Relaxed structures: Cd2V2O7

Biaxial strain was applied to Cd2V2O7 in the (001) plane. Positive strain is tensile. Indices refer to the conventional cell of the ordered crystal (C2/m). The atoms and the rest of the lattice relaxed, so that the only stress is the imposed one.

Cd2V2O7 (C2/m), relaxed in PBE (GPAW):
{"group": "C2/m", "cell": {"a": 7.147, "b": 9.162, "c": 5.058, "beta": 103.88}, "sites": [["Cd", "4h", 0, 0.3081, 0.5], ["O", "2a", 0, 0, 0], ["O", "4i", 0.1051, 0.5, 0.7902], ["O", "8j", 0.2331, 0.1541, 0.7183], ["V", "4i", 0.2237, 0, 0.9061]]}

Cd2V2O7 (C2/m), -1.2% biaxial strain in the (001) plane, relaxed in r2SCAN (VASP):
{"group": "C2/m", "cell": {"a": 6.974, "b": 8.954, "c": 5.068, "beta": 102.37}, "sites": [["Cd", "4h", 0, 0.305, 0.5], ["O", "2a", 0, 0, 0], ["O", "4i", 0.1035, 0.5, 0.7892], ["O", "8j", 0.2401, 0.1571, 0.7245], ["V", "4i", 0.2303, 0, 0.9107]]}

Cd2V2O7 (C2/m), -1.2% biaxial strain in the (001) plane, relaxed in PBE (GPAW):
{"group": "C2/m", "cell": {"a": 7.061, "b": 9.052, "c": 5.114, "beta": 103.23}, "sites": [["Cd", "4h", 0, 0.3072, 0.5], ["O", "2a", 0, 0, 0], ["O", "4i", 0.1038, 0.5, 0.7906], ["O", "8j", 0.236, 0.1559, 0.722], ["V", "4i", 0.2271, 0, 0.9084]]}

Cd2V2O7 (C2/m), -1.2% biaxial strain in the (001) plane, relaxed in PBEsol (VASP):
{"group": "C2/m", "cell": {"a": 6.905, "b": 8.958, "c": 5.086, "beta": 102.4}, "sites": [["Cd", "4h", 0, 0.3061, 0.5], ["O", "2a", 0, 0, 0], ["O", "4i", 0.0993, 0.5, 0.7892], ["O", "8j", 0.239, 0.1582, 0.7232], ["V", "4i", 0.232, 0, 0.9093]]}

Cd2V2O7 (C2/m), -2.4% biaxial strain in the (001) plane, relaxed in r2SCAN (VASP):
{"group": "C2/m", "cell": {"a": 6.89, "b": 8.846, "c": 5.131, "beta": 101.81}, "sites": [["Cd", "4h", 0, 0.3043, 0.5], ["O", "2a", 0, 0, 0], ["O", "4i", 0.1018, 0.5, 0.7901], ["O", "8j", 0.2419, 0.1591, 0.7279], ["V", "4i", 0.2335, 0, 0.9125]]}

Cd2V2O7 (C2/m), -2.4% biaxial strain in the (001) plane, relaxed in PBE (GPAW):
{"group": "C2/m", "cell": {"a": 6.975, "b": 8.942, "c": 5.172, "beta": 102.59}, "sites": [["Cd", "4h", 0, 0.3063, 0.5], ["O", "2a", 0, 0, 0], ["O", "4i", 0.1024, 0.5, 0.7912], ["O", "8j", 0.2384, 0.1578, 0.7253], ["V", "4i", 0.2305, 0, 0.9103]]}

Cd2V2O7 (C2/m), -2.4% biaxial strain in the (001) plane, relaxed in PBEsol (VASP):
{"group": "C2/m", "cell": {"a": 6.821, "b": 8.849, "c": 5.149, "beta": 101.78}, "sites": [["Cd", "4h", 0, 0.3056, 0.5], ["O", "2a", 0, 0, 0], ["O", "4i", 0.0974, 0.5, 0.7901], ["O", "8j", 0.2407, 0.1602, 0.7266], ["V", "4i", 0.2355, 0, 0.9111]]}

Cd2V2O7 (C2/m), -3.6% biaxial strain in the (001) plane, relaxed in r2SCAN (VASP):
{"group": "C2/m", "cell": {"a": 6.805, "b": 8.737, "c": 5.196, "beta": 101.2}, "sites": [["Cd", "4h", 0, 0.3037, 0.5], ["O", "2a", 0, 0, 0], ["O", "4i", 0.0998, 0.5, 0.7912], ["O", "8j", 0.2433, 0.1611, 0.7312], ["V", "4i", 0.237, 0, 0.9142]]}

Cd2V2O7 (C2/m), -3.6% biaxial strain in the (001) plane, relaxed in PBE (GPAW):
{"group": "C2/m", "cell": {"a": 6.89, "b": 8.832, "c": 5.232, "beta": 101.94}, "sites": [["Cd", "4h", 0, 0.3056, 0.5], ["O", "2a", 0, 0, 0], ["O", "4i", 0.1007, 0.5, 0.7922], ["O", "8j", 0.2403, 0.1598, 0.7283], ["V", "4i", 0.234, 0, 0.912]]}

Cd2V2O7 (C2/m), -3.6% biaxial strain in the (001) plane, relaxed in PBEsol (VASP):
{"group": "C2/m", "cell": {"a": 6.737, "b": 8.74, "c": 5.214, "beta": 101.16}, "sites": [["Cd", "4h", 0, 0.3051, 0.5], ["O", "2a", 0, 0, 0], ["O", "4i", 0.0951, 0.5, 0.7915], ["O", "8j", 0.2419, 0.1622, 0.7297], ["V", "4i", 0.2391, 0, 0.9126]]}

Cd2V2O7 (C2/m), -3.6% biaxial strain in the (001) plane, other dimensions held, relaxed in r2SCAN (VASP):
{"group": "C2/m", "cell": {"a": 6.805, "b": 8.737, "c": 4.996, "beta": 102.47}, "sites": [["Cd", "4h", 0, 0.2994, 0.5], ["O", "2a", 0, 0, 0], ["O", "4i", 0.097, 0.5, 0.7817], ["O", "8j", 0.2469, 0.1623, 0.7323], ["V", "4i", 0.2361, 0, 0.9148]]}

Cd2V2O7 (C2/m), -3.6% biaxial strain in the (001) plane, other dimensions held, relaxed in PBE (GPAW):
{"group": "C2/m", "cell": {"a": 6.89, "b": 8.832, "c": 5.047, "beta": 103.4}, "sites": [["Cd", "4h", 0, 0.3026, 0.5], ["O", "2a", 0, 0, 0], ["O", "4i", 0.0976, 0.5, 0.7845], ["O", "8j", 0.2429, 0.1606, 0.728], ["V", "4i", 0.2326, 0, 0.9115]]}

Cd2V2O7 (C2/m), -3.6% biaxial strain in the (001) plane, other dimensions held, relaxed in PBEsol (VASP):
{"group": "C2/m", "cell": {"a": 6.737, "b": 8.74, "c": 5.013, "beta": 102.54}, "sites": [["Cd", "4h", 0, 0.3007, 0.5], ["O", "2a", 0, 0, 0], ["O", "4i", 0.0919, 0.5, 0.7819], ["O", "8j", 0.2459, 0.1636, 0.7316], ["V", "4i", 0.2381, 0, 0.9134]]}
